Relaxed structures: ZrTiS2Se2

In ZrTiS2Se2, every Ti atom was replaced by Sn or Hf. Each began in the structure of ZrTiS2Se2, and the atoms and the lattice relaxed within its symmetry.

ZrTiS2Se2 (P-3m1), relaxed in PBE+D3(BJ) (GPAW):
{"group": "P-3m1", "cell": {"a": 3.558, "c": 11.566}, "sites": [["S", "2d", "1/3", "2/3", 0.3706], ["Se", "2d", "1/3", "2/3", 0.8684], ["Ti", "1a", 0, 0, 0], ["Zr", "1b", 0, 0, 0.5]]}

ZrSnS2Se2 (P-3m1), relaxed in PBE+D3(BJ) (GPAW):
{"group": "P-3m1", "cell": {"a": 3.724, "c": 11.827}, "sites": [["S", "2d", "1/3", "2/3", 0.3802], ["Se", "2d", "1/3", "2/3", 0.8627], ["Sn", "1a", 0, 0, 0], ["Zr", "1b", 0, 0, 0.5]]}

ZrSnS2Se2 (P-3m1), held on the lattice of ZrTiS2Se2, relaxed in PBE+D3(BJ) (GPAW):
{"group": "P-3m1", "cell": {"a": 3.557, "c": 11.57}, "sites": [["S", "2d", "1/3", "2/3", 0.3714], ["Se", "2d", "1/3", "2/3", 0.8555], ["Sn", "1a", 0, 0, 0], ["Zr", "1b", 0, 0, 0.5]]}
